Relaxed structures: In6P4AsSb

One point defect at a time was put into In6P4AsSb: P vacancy (site 1 of 4); P vacancy (site 2 of 4); P vacancy (site 4 of 4). The perfect cell has 36 atoms. Its lattice was held, and the atoms relaxed.

In6P4AsSb (C2), relaxed in r2SCAN:
{"group": "C2", "cell": {"a": 6.053, "b": 18.098, "c": 6.049, "beta": 90.01}, "sites": [["As", "2a", 0, 0.8292, 0], ["In", "4c", 0.2322, 0.4129, 0.7607], ["In", "4c", 0.238, 0.5888, 0.232], ["In", "4c", 0.2463, 0.2482, 0.2629], ["P", "2a", 0, 0.1707, 0], ["P", "2a", 0, 0.5007, 0], ["P", "2b", 0, 0.3318, 0.5], ["P", "2b", 0, 0.6666, 0.5], ["Sb", "2b", 0, 0.0011, 0.5]]}

In6P4AsSb (C2), relaxed in PBEsol:
{"group": "C2", "cell": {"a": 6.024, "b": 18.002, "c": 6.02, "beta": 90.01}, "sites": [["As", "2a", 0, 0.829, 0], ["In", "4c", 0.2318, 0.4129, 0.7608], ["In", "4c", 0.2381, 0.5889, 0.2314], ["In", "4c", 0.2463, 0.2481, 0.2636], ["P", "2a", 0, 0.1709, 0], ["P", "2a", 0, 0.5007, 0], ["P", "2b", 0, 0.3319, 0.5], ["P", "2b", 0, 0.6663, 0.5], ["Sb", "2b", 0, 0.0012, 0.5]]}

In6P4AsSb (C2), relaxed in r2SCAN+D3(BJ)-ATM:
{"group": "C2", "cell": {"a": 6.03, "b": 18.028, "c": 6.026, "beta": 90.01}, "sites": [["As", "2a", 0, 0.8291, 0], ["In", "4c", 0.2321, 0.4129, 0.7609], ["In", "4c", 0.238, 0.5889, 0.2317], ["In", "4c", 0.2463, 0.2482, 0.263], ["P", "2a", 0, 0.1708, 0], ["P", "2a", 0, 0.5007, 0], ["P", "2b", 0, 0.3318, 0.5], ["P", "2b", 0, 0.6665, 0.5], ["Sb", "2b", 0, 0.0011, 0.5]]}

A neutral P vacancy (site 1 of 4) in In6P4AsSb (C2), 36-atom cell, relaxed in r2SCAN:
35
Lattice="6.0538 0 -6.05 -3.0258 -9.0489 -6.0489 -3.0258 9.0489 -6.0489" pbc="T T T"
Sb 0.172 -0.078 -15.286
In -1.556 -1.525 -13.667
In 1.729 -4.351 -13.606
In 1.556 1.561 -13.509
P -2.963 0.013 -12.172
As 0.001 -3.002 -12.099
P 0.001 3.067 -12.099
P 2.966 0.013 -12.025
In 1.433 -7.427 -10.69
In -4.096 -1.815 -10.699
In -1.553 1.561 -10.688
In -1.726 -4.351 -10.591
In 1.559 -1.525 -10.53
In 1.521 4.482 -10.519
P -0.083 -5.926 -9.143
P -3.025 2.965 -9.074
P 0 6.001 -9.111
P 3.029 -3.048 -9.037
P 3.111 3.123 -9.006
Sb -0.169 -0.078 -8.911
In -1.506 4.476 -7.683
In 1.508 -4.567 -7.629
In -1.419 -7.411 -7.479
In 4.46 -1.572 -7.475
In 1.596 1.622 -7.458
In -1.955 -1.815 -7.448
As -0.05 -3.105 -6.054
P -0.036 3.085 -6.071
P -2.989 -5.964 -6.027
P 3.027 0.018 -6.05
As -2.975 5.944 -6.044
In 1.595 -1.572 -4.624
In -1.606 1.638 -4.62
In -1.519 -4.573 -4.415
Sb 0 0.032 -3.025

A neutral P vacancy (site 1 of 4) in In6P4AsSb (C2), 36-atom cell, relaxed in PBEsol:
35
Lattice="6.0248 0 -6.0212 -3.0113 -9.0008 -6.0201 -3.0113 9.0008 -6.0201" pbc="T T T"
Sb 0.189 -0.087 -15.227
In -1.555 -1.503 -13.61
In 1.709 -4.338 -13.543
In 1.541 1.554 -13.442
P -2.952 0.009 -12.1
As 0.001 -2.973 -12.041
P 2.955 0.009 -11.981
P 0.001 3.061 -12.041
In 1.427 -7.388 -10.638
In -4.012 -1.841 -10.601
In -1.538 1.554 -10.639
In -1.707 -4.338 -10.539
In 1.558 -1.503 -10.471
In 1.515 4.464 -10.469
P -0.081 -5.899 -9.096
P -0.005 5.975 -9.072
P 3.019 -3.026 -8.99
P -3.011 2.945 -9.03
P 3.095 3.102 -8.966
Sb -0.186 -0.087 -8.855
In 1.499 -4.536 -7.593
In -1.505 4.459 -7.647
In -2.009 -1.841 -7.459
In -1.41 -7.373 -7.433
In 4.447 -1.564 -7.43
In 1.587 1.613 -7.424
P -2.973 -5.927 -5.995
As -0.071 -3.073 -6.049
P 3.013 0.019 -6.021
P -0.037 3.073 -6.045
As -2.939 5.928 -5.992
In 1.579 -1.564 -4.612
In -1.6 1.627 -4.607
In -1.506 -4.542 -4.393
Sb 0 0.036 -3.01

A neutral P vacancy (site 1 of 4) in In6P4AsSb (C2), 36-atom cell, relaxed in r2SCAN+D3(BJ)-ATM:
35
Lattice="6.0308 0 -6.027 -3.0143 -9.0139 -6.0259 -3.0143 9.0139 -6.0259" pbc="T T T"
Sb 0.18 -0.082 -15.239
In 1.73 -4.325 -13.56
In -1.546 -1.516 -13.622
In 1.547 1.553 -13.458
As 0.001 -2.99 -12.053
P -2.95 0.01 -12.125
P 0.001 3.057 -12.053
P 2.953 0.01 -11.98
In 1.425 -7.395 -10.649
In -4.054 -1.826 -10.646
In -1.544 1.553 -10.647
In -1.727 -4.325 -10.545
In 1.549 -1.516 -10.483
In 1.517 4.465 -10.48
P -0.087 -5.9 -9.109
P -0.001 5.979 -9.08
P 3.018 -3.035 -8.999
P -3.014 2.951 -9.039
P 3.105 3.114 -8.971
Sb -0.178 -0.082 -8.866
In -1.501 4.46 -7.656
In 1.5 -4.549 -7.599
In -1.413 -7.383 -7.446
In -1.973 -1.826 -7.432
In 4.447 -1.566 -7.442
In 1.592 1.619 -7.43
P -2.979 -5.937 -6.004
As -0.058 -3.09 -6.038
P 3.016 0.019 -6.027
P -0.034 3.076 -6.048
As -2.955 5.924 -6.014
In 1.584 -1.566 -4.611
In -1.6 1.631 -4.606
In -1.513 -4.554 -4.396
Sb 0 0.033 -3.013

A neutral P vacancy (site 2 of 4) in In6P4AsSb (C2), 36-atom cell, relaxed in r2SCAN:
35
Lattice="6.0538 0 -6.05 -3.0258 -9.0489 -6.0489 -3.0258 9.0489 -6.0489" pbc="T T T"
Sb 0.002 -0.106 -15.123
In 1.608 -4.542 -13.763
In -1.673 -1.652 -13.539
In 1.517 1.53 -13.491
As 0.103 -3.038 -12.136
P -3.025 -0.013 -12.098
P -0.01 3.066 -12.073
As 2.926 6.011 -12.061
In 1.512 -7.519 -10.706
In -1.322 -4.724 -10.679
In -4.377 -1.652 -10.657
In -1.577 1.563 -10.661
In 1.647 -1.469 -10.569
In 1.421 4.506 -10.435
P -2.876 -3.171 -9.225
P 0.091 -6.113 -9.063
P 3.028 -3.038 -9.074
P -3.115 2.936 -9.085
P 3.028 3.035 -9.074
Sb 0.104 0.198 -8.91
P -0.148 5.878 -8.922
In 1.555 -4.557 -7.614
In -1.58 -1.585 -7.578
In 4.408 -1.469 -7.579
In -1.448 -7.486 -7.487
In -1.702 4.325 -7.468
In 1.591 1.933 -7.13
P -3.015 -5.983 -6.074
P -2.999 -0.001 -6.085
As 0.001 -3.091 -6.049
P 3 -0.001 -6.014
In -1.59 1.933 -4.969
In -1.553 -4.557 -4.485
In 1.581 -1.585 -4.521
Sb -0.103 0.198 -3.189

A neutral P vacancy (site 2 of 4) in In6P4AsSb (C2), 36-atom cell, relaxed in PBEsol:
35
Lattice="6.0248 0 -6.0212 -3.0113 -9.0008 -6.0201 -3.0113 9.0008 -6.0201" pbc="T T T"
Sb 0.002 -0.113 -15.051
In 1.604 -4.518 -13.708
In -1.671 -1.65 -13.475
In 1.508 1.519 -13.422
As 0.109 -3.02 -12.081
P -3.011 -0.013 -12.04
P -0.01 3.052 -12.014
As 2.906 5.981 -12.001
In 1.507 -7.481 -10.661
In -1.321 -4.721 -10.649
In -4.35 -1.65 -10.606
In -1.567 1.551 -10.61
In 1.645 -1.455 -10.516
In 1.411 4.482 -10.374
P -2.849 -3.161 -9.19
P 0.09 -6.089 -9.022
P 3.013 -3.022 -9.031
P -3.1 2.911 -9.039
P 3.013 3.002 -9.031
Sb 0.12 0.215 -8.855
P -0.16 5.84 -8.87
In 1.544 -4.535 -7.581
In -1.57 -1.575 -7.553
In -1.443 -7.449 -7.451
In 4.381 -1.455 -7.546
In -1.689 4.279 -7.412
In 1.575 1.953 -7.065
P -2.973 0.003 -6.056
P -3 -5.949 -6.047
As 0.001 -3.071 -6.02
P 2.975 0.003 -5.985
In -1.573 1.953 -4.976
In -1.543 -4.535 -4.46
In 1.571 -1.575 -4.488
Sb -0.119 0.215 -3.186

A neutral P vacancy (site 2 of 4) in In6P4AsSb (C2), 36-atom cell, relaxed in r2SCAN+D3(BJ)-ATM:
35
Lattice="6.0308 0 -6.027 -3.0143 -9.0139 -6.0259 -3.0143 9.0139 -6.0259" pbc="T T T"
Sb 0.002 -0.112 -15.066
In 1.609 -4.517 -13.714
In -1.669 -1.65 -13.487
In 1.506 1.525 -13.44
As 0.106 -3.025 -12.089
P -3.014 -0.012 -12.052
P -0.012 3.058 -12.027
As 2.911 5.989 -12.017
In 1.512 -7.489 -10.665
In -1.328 -4.736 -10.674
In -4.358 -1.65 -10.618
In -1.574 1.561 -10.619
In 1.64 -1.458 -10.526
In 1.409 4.497 -10.391
P -2.853 -3.168 -9.206
P 0.09 -6.088 -9.034
P 3.016 -3.023 -9.04
P -3.103 2.926 -9.044
P 3.016 3.027 -9.04
Sb 0.107 0.208 -8.869
P -0.16 5.846 -8.873
In 1.546 -4.538 -7.588
In -1.573 -1.583 -7.557
In 4.393 -1.458 -7.554
In -1.439 -7.453 -7.459
In -1.685 4.278 -7.404
In 1.59 1.935 -7.093
P -3 -5.956 -6.052
P -2.986 -0.001 -6.066
As 0.001 -3.077 -6.026
P 2.988 -0.001 -5.987
In -1.588 1.935 -4.96
In -1.544 -4.538 -4.464
In 1.575 -1.583 -4.496
Sb -0.105 0.208 -3.184

A neutral P vacancy (site 4 of 4) in In6P4AsSb (C2), 36-atom cell, spin-polarized, relaxed in r2SCAN:
35
Lattice="6.0538 0 -6.05 -3.0258 -9.0489 -6.0489 -3.0258 9.0489 -6.0489" pbc="T T T"
Sb 0.002 -0.1 -15.123
In 1.546 -4.627 -13.675
In -1.684 -1.735 -13.48
In 1.574 1.595 -13.524
As 0.043 -3.144 -12.056
P -0.028 3.084 -12.146
As 2.987 5.905 -12.141
In -1.957 1.673 -11.042
In 1.455 -7.454 -10.673
In -4.367 -1.735 -10.717
In 1.573 -1.48 -10.656
In -1.508 -4.624 -10.487
In 1.484 4.422 -10.523
Sb -0.239 0.141 -9.296
P 3.028 -2.887 -9.074
P -3.099 3.033 -9.114
P 3.028 2.971 -9.074
P -0.031 5.938 -9.105
P 0.075 -6.016 -9.033
P -2.994 -3.111 -9.042
In 1.593 -4.461 -7.659
In -1.516 4.425 -7.66
In -1.604 -1.536 -7.532
In 4.482 -1.48 -7.493
In 1.486 1.562 -7.543
In -1.068 -7.376 -7.105
P 2.984 0.044 -6.069
P -2.997 -5.965 -6.001
As 0.001 -3.037 -6.049
P -2.982 0.044 -6.03
P 0.001 3.062 -6.049
In 1.605 -1.536 -4.567
In -1.485 1.562 -4.555
In -1.591 -4.461 -4.439
Sb 0.24 0.141 -2.802

A neutral P vacancy (site 4 of 4) in In6P4AsSb (C2), 36-atom cell, spin-polarized, relaxed in PBEsol:
35
Lattice="6.0248 0 -6.0212 -3.0113 -9.0008 -6.0201 -3.0113 9.0008 -6.0201" pbc="T T T"
Sb 0.002 -0.141 -15.051
In 1.535 -4.586 -13.622
In 1.55 1.567 -13.462
In -1.736 -1.68 -13.354
P -0.026 3.063 -12.081
As 2.986 5.881 -12.084
As 0.029 -3.119 -11.998
In -1.942 1.658 -10.985
In -4.285 -1.68 -10.727
In 1.465 -7.434 -10.621
In 1.565 -1.475 -10.603
In 1.48 4.415 -10.46
In -1.501 -4.603 -10.427
Sb -0.234 0.147 -9.247
P -3.093 2.998 -9.069
P -0.031 5.925 -9.05
P 0.083 -6.002 -8.992
P -2.979 -3.076 -9.011
P 3.013 -2.877 -9.031
P 3.013 2.955 -9.031
In 1.588 -4.448 -7.624
In -1.509 4.397 -7.633
In -1.594 -1.529 -7.494
In 4.461 -1.475 -7.46
In 1.485 1.556 -7.499
In -1.068 -7.343 -7.076
P -2.984 -5.937 -5.98
As 0.001 -3.032 -6.02
P -2.97 0.041 -6.001
P 2.972 0.041 -6.04
P 0.001 3.05 -6.02
In 1.596 -1.529 -4.546
In -1.483 1.556 -4.542
In -1.587 -4.448 -4.417
Sb 0.236 0.147 -2.794

A neutral P vacancy (site 4 of 4) in In6P4AsSb (C2), 36-atom cell, spin-polarized, relaxed in r2SCAN+D3(BJ)-ATM:
35
Lattice="6.0308 0 -6.027 -3.0143 -9.0139 -6.0259 -3.0143 9.0139 -6.0259" pbc="T T T"
Sb 0.002 -0.125 -15.066
In 1.536 -4.602 -13.629
In 1.56 1.58 -13.477
In -1.717 -1.707 -13.387
P -0.025 3.073 -12.097
As 2.98 5.885 -12.093
As 0.038 -3.129 -12.012
In -1.947 1.661 -11.001
In -4.311 -1.707 -10.717
In 1.458 -7.433 -10.628
In 1.566 -1.475 -10.617
In 1.482 4.412 -10.476
In -1.498 -4.61 -10.444
Sb -0.238 0.142 -9.261
P -3.092 3.014 -9.082
P -0.03 5.92 -9.063
P 0.079 -5.999 -8.996
P -2.982 -3.094 -9.015
P 3.016 -2.875 -9.04
P 3.016 2.957 -9.04
In 1.589 -4.444 -7.629
In -1.515 4.404 -7.635
In -1.598 -1.532 -7.504
In 4.466 -1.475 -7.463
In 1.48 1.556 -7.512
In -1.066 -7.352 -7.078
P -2.988 -5.941 -5.982
As 0.001 -3.027 -6.026
P -2.971 0.044 -6.008
P 2.972 0.044 -6.045
P 0.001 3.052 -6.026
In 1.6 -1.532 -4.549
In -1.479 1.556 -4.54
In -1.587 -4.444 -4.423
Sb 0.24 0.142 -2.792
